Relaxed structures: In2TeS

In a sheet of In2TeS, one S atom in 9 was replaced by F, P or Se. All runs used one cell of 36 atoms, in which the atoms and the in-plane lattice relaxed.

A sheet of In2TeS, relaxed in r2SCAN (our DFT code):
36
Lattice="12.3777 0 0 -6.1889 10.7194 0 0 0 18.3704" pbc="T T F"
Te 2.063 1.191 6.535
Te 6.189 1.191 6.535
Te 10.315 1.191 6.535
Te 0 4.764 6.535
Te 4.126 4.764 6.535
Te 8.252 4.764 6.535
Te -2.063 8.337 6.535
Te 2.063 8.337 6.535
Te 6.189 8.337 6.535
In 0 0 8.017
In 4.126 0 8.017
In 8.252 0 8.017
In -2.063 3.573 8.017
In 2.063 3.573 8.017
In 6.189 3.573 8.017
In -4.126 7.146 8.017
In 0 7.146 8.017
In 4.126 7.146 8.017
In 0 0 10.809
In 4.126 0 10.809
In 8.252 0 10.809
In -2.063 3.573 10.809
In 2.063 3.573 10.809
In 6.189 3.573 10.809
In -4.126 7.146 10.809
In 0 7.146 10.809
In 4.126 7.146 10.809
S 0 2.382 11.83
S 4.126 2.382 11.83
S 8.252 2.382 11.83
S -2.063 5.955 11.83
S 2.063 5.955 11.83
S 6.189 5.955 11.83
S -4.126 9.528 11.83
S 0 9.528 11.83
S 4.126 9.528 11.83

A sheet of In2TeS, relaxed in PBEsol (our DFT code):
36
Lattice="12.2496 0 0 -6.1248 10.6084 0 0 0 18.3704" pbc="T T F"
Te 2.042 1.179 6.53
Te 6.125 1.179 6.53
Te 10.208 1.179 6.53
Te 0 4.715 6.53
Te 4.083 4.715 6.53
Te 8.166 4.715 6.53
Te -2.042 8.251 6.53
Te 2.042 8.251 6.53
Te 6.125 8.251 6.53
In 0 0 8.026
In 4.083 0 8.026
In 8.166 0 8.026
In -2.042 3.536 8.026
In 2.042 3.536 8.026
In 6.125 3.536 8.026
In -4.083 7.072 8.026
In 0 7.072 8.026
In 4.083 7.072 8.026
In 0 0 10.797
In 4.083 0 10.797
In 8.166 0 10.797
In -2.042 3.536 10.797
In 2.042 3.536 10.797
In 6.125 3.536 10.797
In -4.083 7.072 10.797
In 0 7.072 10.797
In 4.083 7.072 10.797
S 0 2.357 11.839
S 4.083 2.357 11.839
S 8.166 2.357 11.839
S -2.042 5.894 11.839
S 2.042 5.894 11.839
S 6.125 5.894 11.839
S -4.083 9.43 11.839
S 0 9.43 11.839
S 4.083 9.43 11.839

A sheet of In2TeS, relaxed in N12 (VASP):
36
Lattice="12.3058 0 0 -6.1529 10.6571 0 0 0 18.3704" pbc="T T F"
Te 2.051 1.184 6.549
Te 6.153 1.184 6.549
Te 10.255 1.184 6.549
Te 0 4.736 6.549
Te 4.102 4.736 6.549
Te 8.204 4.736 6.549
Te -2.051 8.289 6.549
Te 2.051 8.289 6.549
Te 6.153 8.289 6.549
In 0 0 8.024
In 4.102 0 8.024
In 8.204 0 8.024
In -2.051 3.552 8.024
In 2.051 3.552 8.024
In 6.153 3.552 8.024
In -4.102 7.105 8.024
In 0 7.105 8.024
In 4.102 7.105 8.024
In 0 0 10.812
In 4.102 0 10.812
In 8.204 0 10.812
In -2.051 3.552 10.812
In 2.051 3.552 10.812
In 6.153 3.552 10.812
In -4.102 7.105 10.812
In 0 7.105 10.812
In 4.102 7.105 10.812
S 0 2.368 11.807
S 4.102 2.368 11.807
S 8.204 2.368 11.807
S -2.051 5.921 11.807
S 2.051 5.921 11.807
S 6.153 5.921 11.807
S -4.102 9.473 11.807
S 0 9.473 11.807
S 4.102 9.473 11.807

A sheet of In2TeS, relaxed in r2SCAN+rVV10 (our DFT code):
36
Lattice="12.2855 0 0 -6.1428 10.6396 0 0 0 18.3704" pbc="T T F"
Te 2.048 1.182 6.528
Te 6.143 1.182 6.528
Te 10.238 1.182 6.528
Te 0 4.729 6.528
Te 4.095 4.729 6.528
Te 8.19 4.729 6.528
Te -2.048 8.275 6.528
Te 2.048 8.275 6.528
Te 6.143 8.275 6.528
In 0 0 8.022
In 4.095 0 8.022
In 8.19 0 8.022
In -2.048 3.547 8.022
In 2.048 3.547 8.022
In 6.143 3.547 8.022
In -4.095 7.093 8.022
In 0 7.093 8.022
In 4.095 7.093 8.022
In 0 0 10.802
In 4.095 0 10.802
In 8.19 0 10.802
In -2.048 3.547 10.802
In 2.048 3.547 10.802
In 6.143 3.547 10.802
In -4.095 7.093 10.802
In 0 7.093 10.802
In 4.095 7.093 10.802
S 0 2.364 11.839
S 4.095 2.364 11.839
S 8.19 2.364 11.839
S -2.048 5.911 11.839
S 2.048 5.911 11.839
S 6.143 5.911 11.839
S -4.095 9.457 11.839
S 0 9.457 11.839
S 4.095 9.457 11.839

A sheet of In2TeS, relaxed in HSE06 (our DFT code):
36
Lattice="12.3723 0 0 -6.1862 10.7147 0 0 0 18.3704" pbc="T T F"
Te 2.062 1.191 6.543
Te 6.186 1.191 6.543
Te 10.31 1.191 6.543
Te 0 4.762 6.543
Te 4.124 4.762 6.543
Te 8.248 4.762 6.543
Te -2.062 8.334 6.543
Te 2.062 8.334 6.543
Te 6.186 8.334 6.543
In 0 0 8.017
In 4.124 0 8.017
In 8.248 0 8.017
In -2.062 3.572 8.017
In 2.062 3.572 8.017
In 6.186 3.572 8.017
In -4.124 7.143 8.017
In 0 7.143 8.017
In 4.124 7.143 8.017
In 0 0 10.811
In 4.124 0 10.811
In 8.248 0 10.811
In -2.062 3.572 10.811
In 2.062 3.572 10.811
In 6.186 3.572 10.811
In -4.124 7.143 10.811
In 0 7.143 10.811
In 4.124 7.143 10.811
S 0 2.381 11.82
S 4.124 2.381 11.82
S 8.248 2.381 11.82
S -2.062 5.953 11.82
S 2.062 5.953 11.82
S 6.186 5.953 11.82
S -4.124 9.524 11.82
S 0 9.524 11.82
S 4.124 9.524 11.82

A sheet of In2TeS, relaxed in HSE12 (our DFT code):
36
Lattice="12.3368 0 0 -6.1684 10.684 0 0 0 18.3704" pbc="T T F"
Te 2.056 1.187 6.549
Te 6.168 1.187 6.549
Te 10.281 1.187 6.549
Te 0 4.748 6.549
Te 4.112 4.748 6.549
Te 8.225 4.748 6.549
Te -2.056 8.31 6.549
Te 2.056 8.31 6.549
Te 6.168 8.31 6.549
In 0 0 8.019
In 4.112 0 8.019
In 8.225 0 8.019
In -2.056 3.561 8.019
In 2.056 3.561 8.019
In 6.168 3.561 8.019
In -4.112 7.123 8.019
In 0 7.123 8.019
In 4.112 7.123 8.019
In 0 0 10.808
In 4.112 0 10.808
In 8.225 0 10.808
In -2.056 3.561 10.808
In 2.056 3.561 10.808
In 6.168 3.561 10.808
In -4.112 7.123 10.808
In 0 7.123 10.808
In 4.112 7.123 10.808
S 0 2.374 11.816
S 4.112 2.374 11.816
S 8.225 2.374 11.816
S -2.056 5.936 11.816
S 2.056 5.936 11.816
S 6.168 5.936 11.816
S -4.112 9.497 11.816
S 0 9.497 11.816
S 4.112 9.497 11.816

A sheet of In2TeS, relaxed in LDA (CP2K):
36
Lattice="12.1474 0 0 -6.0737 10.52 0 0 0 18.3704" pbc="T T F"
Te 2.025 1.169 6.544
Te 6.074 1.169 6.544
Te 10.123 1.169 6.544
Te 0 4.676 6.544
Te 4.049 4.676 6.544
Te 8.098 4.676 6.544
Te -2.025 8.182 6.544
Te 2.025 8.182 6.544
Te 6.074 8.182 6.544
In 0 0 8.038
In 4.049 0 8.038
In 8.098 0 8.038
In -2.025 3.507 8.038
In 2.025 3.507 8.038
In 6.074 3.507 8.038
In -4.049 7.013 8.038
In 0 7.013 8.038
In 4.049 7.013 8.038
In 0 0 10.782
In 4.049 0 10.782
In 8.098 0 10.782
In -2.025 3.507 10.782
In 2.025 3.507 10.782
In 6.074 3.507 10.782
In -4.049 7.013 10.782
In 0 7.013 10.782
In 4.049 7.013 10.782
S 0 2.338 11.827
S 4.049 2.338 11.827
S 8.098 2.338 11.827
S -2.025 5.844 11.827
S 2.025 5.844 11.827
S 6.074 5.844 11.827
S -4.049 9.351 11.827
S 0 9.351 11.827
S 4.049 9.351 11.827

F substituting for S in a sheet of In2TeS, 1 in 9, spin-polarized, relaxed in r2SCAN (our DFT code):
36
Lattice="12.3912 0 0 -6.1956 10.7311 0 0 0 18.3704" pbc="T T F"
Te 2.077 1.185 6.502
Te 10.314 1.185 6.502
Te 0 4.784 6.502
Te 6.196 1.201 6.559
Te 4.147 4.779 6.58
Te 8.244 4.779 6.58
Te -2.073 8.342 6.559
Te 2.073 8.342 6.559
Te 6.196 8.327 6.58
In 0 0.028 7.986
In 4.125 0.003 8.026
In 8.267 0.003 8.026
In -2.041 3.563 7.986
In 2.041 3.563 7.986
In 0 7.147 8.026
In 6.196 3.568 8.071
In -4.123 7.158 8.071
In 4.123 7.158 8.071
In 0 0.042 10.805
In 4.12 0.006 10.818
In 8.271 0.006 10.818
In -2.029 3.556 10.805
In 2.029 3.556 10.805
In 0 7.142 10.818
In 6.196 3.574 10.866
In -4.128 7.156 10.866
In 4.128 7.156 10.866
F 0 2.385 11.32
S 4.098 2.382 11.846
S 8.293 2.382 11.846
S -2.047 5.935 11.846
S 2.047 5.935 11.846
S 0 9.539 11.814
S -4.144 9.568 11.846
S 4.144 9.568 11.846
S 6.196 5.962 11.875

F substituting for S in a sheet of In2TeS, 1 in 9, spin-polarized, relaxed in PBEsol (our DFT code):
36
Lattice="12.2678 0 0 -6.1339 10.6243 0 0 0 18.3704" pbc="T T F"
Te 2.061 1.171 6.491
Te 10.207 1.171 6.491
Te 0 4.74 6.491
Te 6.134 1.191 6.559
Te 4.112 4.735 6.579
Te 8.156 4.735 6.579
Te 6.134 8.237 6.579
Te -2.054 8.258 6.559
Te 2.054 8.258 6.559
In 0 0.029 7.986
In 4.082 0.004 8.037
In 8.186 0.004 8.037
In -2.02 3.527 7.986
In 2.02 3.527 7.986
In 0 7.075 8.037
In 6.134 3.532 8.087
In -4.081 7.088 8.087
In 4.081 7.088 8.087
In 0 0.027 10.782
In 4.077 0.007 10.808
In 8.191 0.007 10.808
In -2.021 3.528 10.782
In 2.021 3.528 10.782
In 0 7.069 10.808
In 6.134 3.539 10.861
In -4.087 7.084 10.861
In 4.087 7.084 10.861
F 0 2.361 11.302
S 0 9.444 11.82
S 4.055 2.36 11.857
S 8.213 2.36 11.857
S -2.027 5.873 11.857
S 2.027 5.873 11.857
S 6.134 5.902 11.889
S -4.106 9.474 11.857
S 4.106 9.474 11.857

F substituting for S in a sheet of In2TeS, 1 in 9, spin-polarized, relaxed in r2SCAN+rVV10 (our DFT code):
36
Lattice="12.2975 0 0 -6.1487 10.6499 0 0 0 18.3704" pbc="T T F"
Te 2.06 1.177 6.498
Te 10.238 1.177 6.498
Te 0 4.745 6.498
Te 6.149 1.192 6.552
Te 4.115 4.743 6.569
Te 8.182 4.743 6.569
Te -2.057 8.279 6.552
Te 2.057 8.279 6.552
Te 6.149 8.264 6.569
In 0 0.025 7.995
In 4.092 0.004 8.03
In 8.205 0.004 8.03
In -2.028 3.538 7.995
In 2.028 3.538 7.995
In 0 7.092 8.03
In 6.149 3.543 8.072
In -4.093 7.104 8.072
In 4.093 7.104 8.072
In 0 0.044 10.8
In 4.089 0.006 10.811
In 8.209 0.006 10.811
In -2.012 3.528 10.8
In 2.012 3.528 10.8
In 0 7.088 10.811
In 6.149 3.548 10.856
In -4.097 7.101 10.856
In 4.097 7.101 10.856
F 0 2.367 11.335
S 0 9.467 11.824
S 4.067 2.365 11.855
S 8.231 2.365 11.855
S -2.032 5.889 11.855
S 2.032 5.889 11.855
S 6.149 5.917 11.883
S -4.114 9.495 11.855
S 4.114 9.495 11.855

F substituting for S in a sheet of In2TeS, 1 in 9, spin-polarized, relaxed in HSE06 (our DFT code):
36
Lattice="12.3935 0 0 -6.1968 10.7331 0 0 0 18.3704" pbc="T T F"
Te 2.079 1.185 6.514
Te 10.314 1.185 6.514
Te 0 4.786 6.514
Te 6.197 1.201 6.572
Te 4.152 4.782 6.583
Te 8.242 4.782 6.583
Te -2.073 8.344 6.572
Te 2.073 8.344 6.572
Te 6.197 8.324 6.583
In 0 0.021 7.98
In 4.126 0.003 8.03
In 8.267 0.003 8.03
In -2.047 3.567 7.98
In 2.047 3.567 7.98
In 0 7.149 8.03
In 6.197 3.572 8.07
In -4.126 7.158 8.07
In 4.126 7.158 8.07
In 0 0.023 10.799
In 4.12 0.006 10.825
In 8.273 0.006 10.825
In -2.045 3.566 10.799
In 2.045 3.566 10.799
In 0 7.143 10.825
In 6.197 3.576 10.869
In -4.129 7.156 10.869
In 4.129 7.156 10.869
F 0 2.385 11.295
S 4.101 2.384 11.838
S 8.292 2.384 11.838
S -2.049 5.938 11.838
S 2.049 5.938 11.838
S 0 9.541 11.806
S -4.145 9.567 11.838
S 4.145 9.567 11.838
S 6.197 5.963 11.866

F substituting for S in a sheet of In2TeS, 1 in 9, spin-polarized, relaxed in HSE12 (our DFT code):
36
Lattice="12.3555 0 0 -6.1777 10.7001 0 0 0 18.3704" pbc="T T F"
Te 2.072 1.182 6.523
Te 10.284 1.182 6.523
Te 0 4.77 6.523
Te 6.178 1.197 6.578
Te 4.138 4.767 6.584
Te 8.217 4.767 6.584
Te -2.066 8.318 6.578
Te 2.066 8.318 6.578
Te 6.178 8.3 6.584
In 0 0.019 7.986
In 4.113 0.003 8.033
In 8.242 0.003 8.033
In -2.043 3.557 7.986
In 2.043 3.557 7.986
In 0 7.127 8.033
In 6.178 3.562 8.069
In -4.115 7.136 8.069
In 4.115 7.136 8.069
In 0 0.026 10.798
In 4.107 0.006 10.822
In 8.248 0.006 10.822
In -2.037 3.554 10.798
In 2.037 3.554 10.798
In 0 7.121 10.822
In 6.178 3.565 10.863
In -4.117 7.134 10.863
In 4.117 7.134 10.863
F 0 2.378 11.298
S 4.089 2.377 11.833
S 8.266 2.377 11.833
S -2.044 5.919 11.833
S 2.044 5.919 11.833
S -4.133 9.537 11.833
S 0 9.511 11.803
S 4.133 9.537 11.833
S 6.178 5.945 11.86

P substituting for S in a sheet of In2TeS, 1 in 9, spin-polarized, relaxed in r2SCAN (our DFT code):
36
Lattice="12.4203 0 0 -6.2102 10.7563 0 0 0 18.3704" pbc="T T F"
Te 6.21 1.191 6.532
Te 4.139 4.78 6.499
Te 8.282 4.78 6.499
Te -2.066 8.368 6.532
Te 2.066 8.368 6.532
Te 6.21 8.368 6.499
Te 2.063 1.199 6.604
Te 10.357 1.199 6.604
Te 0 4.773 6.604
In 2.105 3.606 8.05
In 6.21 3.596 7.983
In 10.315 3.606 8.05
In 0 7.19 8.025
In 4.149 7.166 7.983
In 8.271 7.166 7.983
In -2.053 10.747 8.025
In 2.053 10.747 8.025
In 6.21 10.716 8.05
In 6.21 3.594 10.774
In 0 7.185 10.815
In 4.147 7.167 10.774
In 8.273 7.167 10.774
In -2.058 10.749 10.815
In 2.058 10.749 10.815
In 2.088 3.596 10.865
In 10.332 3.596 10.865
In 6.21 10.736 10.865
P 0 2.39 11.763
S 4.177 2.394 11.811
S 8.244 2.394 11.811
S -2.091 6.006 11.811
S 2.091 6.006 11.811
S 6.21 5.976 11.797
S -4.125 9.528 11.811
S 4.125 9.528 11.811
S 0 9.561 11.852

P substituting for S in a sheet of In2TeS, 1 in 9, spin-polarized, relaxed in PBEsol (our DFT code):
36
Lattice="12.2529 0 0 -6.1265 10.6114 0 0 0 18.3704" pbc="T T F"
Te 6.126 1.172 6.502
Te 4.083 4.715 6.463
Te 8.17 4.715 6.463
Te -2.036 8.257 6.502
Te 2.036 8.257 6.502
Te 6.126 8.255 6.463
Te 2.03 1.186 6.606
Te 10.223 1.186 6.606
Te 0 4.703 6.606
In 6.126 3.55 7.979
In 0 7.101 8.036
In 4.095 7.068 7.979
In 8.158 7.068 7.979
In -2.019 10.598 8.036
In 2.019 10.598 8.036
In 2.094 3.567 8.082
In 10.159 3.567 8.082
In 6.126 10.552 8.082
In 6.126 3.541 10.75
In 4.088 7.072 10.75
In 8.165 7.072 10.75
In 0 7.093 10.806
In -2.026 10.602 10.806
In 2.026 10.602 10.806
In 0 0.024 10.873
In -2.021 3.525 10.873
In 2.021 3.525 10.873
S 4.123 2.358 11.813
S 8.13 2.358 11.813
S -2.061 5.928 11.813
S 2.061 5.928 11.813
S 6.126 5.895 11.792
S -4.065 9.399 11.813
S 4.065 9.399 11.813
P 0 2.358 11.884
S 0 9.432 11.875

P substituting for S in a sheet of In2TeS, 1 in 9, spin-polarized, relaxed in r2SCAN+rVV10 (our DFT code):
36
Lattice="12.332 0 0 -6.166 10.6798 0 0 0 18.3704" pbc="T T F"
Te 6.166 1.182 6.526
Te 4.109 4.745 6.49
Te 8.223 4.745 6.49
Te -2.051 8.309 6.526
Te 2.051 8.309 6.526
Te 6.166 8.309 6.49
Te 2.049 1.19 6.602
Te 10.283 1.19 6.602
Te 0 4.739 6.602
In 6.166 3.572 7.985
In 0 7.141 8.032
In 4.121 7.114 7.985
In 8.211 7.114 7.985
In -2.037 10.669 8.032
In 2.037 10.669 8.032
In 2.092 3.581 8.055
In 10.24 3.581 8.055
In 6.166 10.637 8.055
In 6.166 3.569 10.765
In 0 7.135 10.811
In 4.118 7.116 10.765
In 8.214 7.116 10.765
In -2.043 10.672 10.811
In 2.043 10.672 10.811
In 2.078 3.573 10.858
In 10.254 3.573 10.858
In 6.166 10.653 10.858
P 0 2.373 11.758
S 4.149 2.377 11.821
S 8.183 2.377 11.821
S 6.166 5.933 11.804
S -2.077 5.965 11.821
S 2.077 5.965 11.821
S -4.094 9.458 11.821
S 4.094 9.458 11.821
S 0 9.493 11.864

P substituting for S in a sheet of In2TeS, 1 in 9, spin-polarized, relaxed in HSE06 (our DFT code):
36
Lattice="12.4156 0 0 -6.2078 10.7522 0 0 0 18.3704" pbc="T T F"
Te 6.208 1.19 6.545
Te 4.138 4.779 6.511
Te 8.277 4.779 6.511
Te -2.065 8.365 6.545
Te 2.065 8.365 6.545
Te 6.208 8.363 6.511
Te 2.062 1.199 6.604
Te 10.353 1.199 6.604
Te 0 4.771 6.604
In 2.101 3.602 8.044
In 6.208 3.595 7.987
In 10.315 3.602 8.044
In 0 7.182 8.024
In 4.148 7.163 7.987
In 8.268 7.163 7.987
In -2.057 10.745 8.024
In 2.057 10.745 8.024
In 6.208 10.716 8.044
In 6.208 3.591 10.781
In 0 7.18 10.817
In 4.145 7.165 10.781
In 8.271 7.165 10.781
In -2.059 10.747 10.817
In 2.059 10.747 10.817
In 2.099 3.601 10.86
In 10.317 3.601 10.86
In 6.208 10.718 10.86
P 0 2.389 11.734
S 4.175 2.393 11.807
S 8.241 2.393 11.807
S -2.09 6.003 11.807
S 2.09 6.003 11.807
S 6.208 5.973 11.791
S -4.123 9.525 11.807
S 4.123 9.525 11.807
S 0 9.558 11.837

P substituting for S in a sheet of In2TeS, 1 in 9, spin-polarized, relaxed in HSE12 (our DFT code):
36
Lattice="12.3806 0 0 -6.1903 10.7219 0 0 0 18.3704" pbc="T T F"
Te 4.128 4.766 6.516
Te 8.253 4.766 6.516
Te 6.19 8.338 6.516
Te 2.057 1.195 6.608
Te 6.19 1.186 6.552
Te 10.324 1.195 6.608
Te 0 4.758 6.608
Te -2.059 8.342 6.552
Te 2.059 8.342 6.552
In 2.097 3.593 8.045
In 6.19 3.585 7.99
In 10.284 3.593 8.045
In 4.136 7.143 7.99
In 8.244 7.143 7.99
In 0 7.161 8.028
In -2.052 10.715 8.028
In 2.052 10.715 8.028
In 6.19 10.684 8.045
In 6.19 3.58 10.779
In 4.132 7.145 10.779
In 8.248 7.145 10.779
In 0 7.159 10.816
In -2.054 10.716 10.816
In 2.054 10.716 10.816
In 2.101 3.595 10.852
In 10.28 3.595 10.852
In 6.19 10.679 10.852
P 0 2.383 11.713
S 4.164 2.386 11.805
S 8.217 2.386 11.805
S -2.084 5.987 11.805
S 2.084 5.987 11.805
S 6.19 5.957 11.787
S -4.111 9.497 11.805
S 0 9.531 11.833
S 4.111 9.497 11.805

Se substituting for S in a sheet of In2TeS, 1 in 9, relaxed in r2SCAN (our DFT code):
36
Lattice="12.4019 0 0 -6.2009 10.7404 0 0 0 18.3704" pbc="T T F"
Te 2.064 1.195 6.547
Te 6.201 1.192 6.534
Te 10.338 1.195 6.547
Te 0 4.77 6.547
Te 4.132 4.772 6.521
Te 8.27 4.772 6.521
Te -2.066 8.354 6.534
Te 2.066 8.354 6.534
Te 6.201 8.356 6.521
In 4.136 -0.001 8.014
In 8.266 -0.001 8.014
In 2.075 3.585 8.021
In 6.201 3.585 8.002
In 10.327 3.585 8.021
In 0 7.162 8.014
In 4.138 7.158 8.002
In 8.264 7.158 8.002
In 6.201 10.731 8.021
In 2.101 3.6 10.812
In 6.201 3.582 10.793
In 10.301 3.6 10.812
In 0 7.164 10.806
In 4.136 7.159 10.793
In 8.266 7.159 10.793
In -2.064 10.738 10.806
In 2.064 10.738 10.806
In 6.201 10.701 10.812
S 4.153 2.387 11.823
S 8.249 2.387 11.823
S -2.077 5.983 11.823
S 2.077 5.983 11.823
S 6.201 5.967 11.813
S -4.125 9.53 11.823
S 0 9.547 11.827
S 4.125 9.53 11.823
Se 0 2.387 11.998

Se substituting for S in a sheet of In2TeS, 1 in 9, relaxed in PBEsol (our DFT code):
36
Lattice="12.2735 0 0 -6.1368 10.6292 0 0 0 18.3704" pbc="T T F"
Te 2.043 1.183 6.542
Te 6.137 1.18 6.529
Te 10.231 1.183 6.542
Te 0 4.721 6.542
Te 4.089 4.723 6.516
Te 8.184 4.723 6.516
Te -2.044 8.268 6.529
Te 2.044 8.268 6.529
Te 6.137 8.27 6.516
In 4.093 -0.001 8.023
In 8.181 -0.001 8.023
In 2.054 3.548 8.029
In 6.137 3.549 8.011
In 10.22 3.548 8.029
In 0 7.088 8.023
In 4.096 7.083 8.011
In 8.178 7.083 8.011
In 6.137 10.62 8.029
In 6.137 3.546 10.781
In 2.079 3.563 10.799
In 10.194 3.563 10.799
In 0 7.089 10.793
In 4.094 7.085 10.781
In 8.18 7.085 10.781
In -2.043 10.628 10.793
In 2.043 10.628 10.793
In 6.137 10.59 10.799
S 4.11 2.363 11.832
S 8.164 2.363 11.832
S -2.055 5.921 11.832
S 2.055 5.921 11.832
S 6.137 5.905 11.823
S -4.082 9.432 11.832
S 0 9.448 11.835
S 4.082 9.432 11.832
Se 0 2.362 12.004

Se substituting for S in a sheet of In2TeS, 1 in 9, relaxed in N12 (VASP):
36
Lattice="12.3327 0 0 -6.1664 10.6804 0 0 0 18.3704" pbc="T T F"
Te 6.166 1.186 6.547
Te 4.107 4.745 6.536
Te 8.226 4.745 6.536
Te -2.055 8.307 6.547
Te 2.055 8.307 6.547
Te 6.166 8.311 6.536
Te 2.051 1.189 6.56
Te 10.281 1.189 6.56
Te 0 4.742 6.56
In 4.112 0 8.018
In 8.221 0 8.018
In 2.062 3.564 8.029
In 6.166 3.566 8.008
In 10.271 3.564 8.029
In 0 7.121 8.018
In 4.116 7.117 8.008
In 8.217 7.117 8.008
In 6.166 10.673 8.029
In 2.088 3.579 10.817
In 6.166 3.564 10.796
In 10.245 3.579 10.817
In 0 7.124 10.805
In 4.114 7.119 10.796
In 8.219 7.119 10.796
In 6.166 10.643 10.817
In -2.052 10.679 10.805
In 2.052 10.679 10.805
S 4.13 2.374 11.798
S 8.202 2.374 11.798
S -2.066 5.95 11.798
S 2.066 5.95 11.798
S 6.166 5.934 11.792
S -4.102 9.476 11.798
S 0 9.494 11.8
S 4.102 9.476 11.798
Se 0 2.373 12.004

Se substituting for S in a sheet of In2TeS, 1 in 9, relaxed in r2SCAN+rVV10 (our DFT code):
36
Lattice="12.3091 0 0 -6.1546 10.66 0 0 0 18.3704" pbc="T T F"
Te 2.049 1.186 6.54
Te 6.155 1.183 6.527
Te 10.26 1.186 6.54
Te 0 4.735 6.54
Te 4.101 4.736 6.514
Te 8.208 4.736 6.514
Te -2.05 8.292 6.527
Te 2.05 8.292 6.527
Te 6.155 8.294 6.514
In 2.059 3.558 8.025
In 6.155 3.558 8.006
In 10.25 3.558 8.025
In 0 7.109 8.019
In 4.107 7.104 8.006
In 8.202 7.104 8.006
In -2.05 10.659 8.019
In 2.05 10.659 8.019
In 6.155 10.651 8.025
In 2.084 3.572 10.805
In 6.155 3.556 10.786
In 10.225 3.572 10.805
In 0 7.11 10.8
In 4.105 7.106 10.786
In 8.204 7.106 10.786
In 6.155 10.622 10.805
In -2.048 10.658 10.8
In 2.049 10.658 10.8
S 4.122 2.369 11.832
S 8.188 2.369 11.832
S -2.061 5.938 11.832
S 2.061 5.938 11.832
S 6.155 5.922 11.822
S -4.094 9.459 11.832
S 0 9.476 11.836
S 4.094 9.459 11.832
Se 0 2.369 12.003

Se substituting for S in a sheet of In2TeS, 1 in 9, relaxed in HSE06 (our DFT code):
36
Lattice="12.3972 0 0 -6.1986 10.7363 0 0 0 18.3704" pbc="T T F"
Te 6.199 1.192 6.541
Te 4.13 4.77 6.531
Te 8.267 4.77 6.531
Te -2.065 8.351 6.541
Te 2.065 8.351 6.541
Te 6.199 8.353 6.531
Te 2.063 1.195 6.555
Te 10.334 1.195 6.555
Te 0 4.768 6.555
In 4.134 -0.001 8.013
In 8.263 -0.001 8.013
In 2.073 3.583 8.02
In 6.199 3.583 8.001
In 10.324 3.583 8.02
In 0 7.16 8.013
In 4.136 7.155 8.001
In 8.261 7.155 8.001
In 6.199 10.728 8.02
In 2.099 3.598 10.814
In 6.199 3.581 10.795
In 10.298 3.598 10.814
In 0 7.161 10.807
In 4.134 7.157 10.795
In 8.263 7.157 10.795
In -2.063 10.734 10.807
In 2.063 10.734 10.807
In 6.199 10.698 10.814
S 4.151 2.386 11.813
S 8.246 2.386 11.813
S -2.076 5.98 11.813
S 2.076 5.98 11.813
S 6.199 5.965 11.803
S -4.123 9.527 11.813
S 0 9.543 11.816
S 4.123 9.527 11.813
Se 0 2.386 11.994

Se substituting for S in a sheet of In2TeS, 1 in 9, relaxed in HSE12 (our DFT code):
36
Lattice="12.3617 0 0 -6.1809 10.7056 0 0 0 18.3704" pbc="T T F"
Te 6.181 1.188 6.547
Te 4.118 4.757 6.536
Te 8.244 4.757 6.536
Te -2.059 8.327 6.547
Te 2.059 8.327 6.547
Te 6.181 8.329 6.536
Te 2.058 1.191 6.56
Te 10.304 1.191 6.56
Te 0 4.755 6.56
In 2.067 3.573 8.022
In 6.181 3.573 8.004
In 10.294 3.573 8.022
In 0 7.139 8.015
In 4.124 7.135 8.004
In 8.237 7.135 8.004
In -2.058 10.704 8.015
In 2.058 10.704 8.015
In 6.181 10.697 8.022
In 2.094 3.588 10.811
In 6.181 3.57 10.792
In 10.268 3.588 10.811
In 0 7.141 10.804
In 4.122 7.136 10.792
In 8.24 7.136 10.792
In -2.057 10.704 10.804
In 2.057 10.704 10.804
In 6.181 10.667 10.811
S 4.139 2.379 11.808
S 8.223 2.379 11.808
S 6.181 5.948 11.798
S -2.07 5.963 11.808
S 2.07 5.963 11.808
S -4.112 9.5 11.808
S 0 9.516 11.812
S 4.112 9.5 11.808
Se 0 2.379 11.988

Se substituting for S in a sheet of In2TeS, 1 in 9, relaxed in LDA (CP2K):
36
Lattice="12.1713 0 0 -6.0856 10.5407 0 0 0 18.3704" pbc="T T F"
Te 6.086 1.17 6.544
Te 4.055 4.683 6.531
Te 8.116 4.683 6.531
Te -2.027 8.199 6.544
Te 2.027 8.199 6.544
Te 6.086 8.201 6.531
Te 2.026 1.173 6.556
Te 10.145 1.173 6.556
Te 0 4.682 6.556
In 4.059 -0.001 8.036
In 8.113 -0.001 8.036
In 2.036 3.518 8.041
In 6.086 3.519 8.023
In 10.135 3.518 8.041
In 0 7.029 8.036
In 4.061 7.025 8.023
In 8.11 7.025 8.023
In 6.086 10.532 8.041
In 2.062 3.533 10.784
In 6.086 3.516 10.766
In 10.109 3.533 10.784
In 0 7.03 10.779
In 4.059 7.026 10.766
In 8.112 7.026 10.766
In -2.026 10.539 10.779
In 2.026 10.539 10.779
In 6.086 10.502 10.784
S 4.076 2.343 11.82
S 8.096 2.343 11.82
S -2.038 5.872 11.82
S 2.038 5.872 11.82
S 6.086 5.856 11.811
S -4.048 9.353 11.82
S 0 9.369 11.824
S 4.048 9.353 11.82
Se 0 2.342 11.991
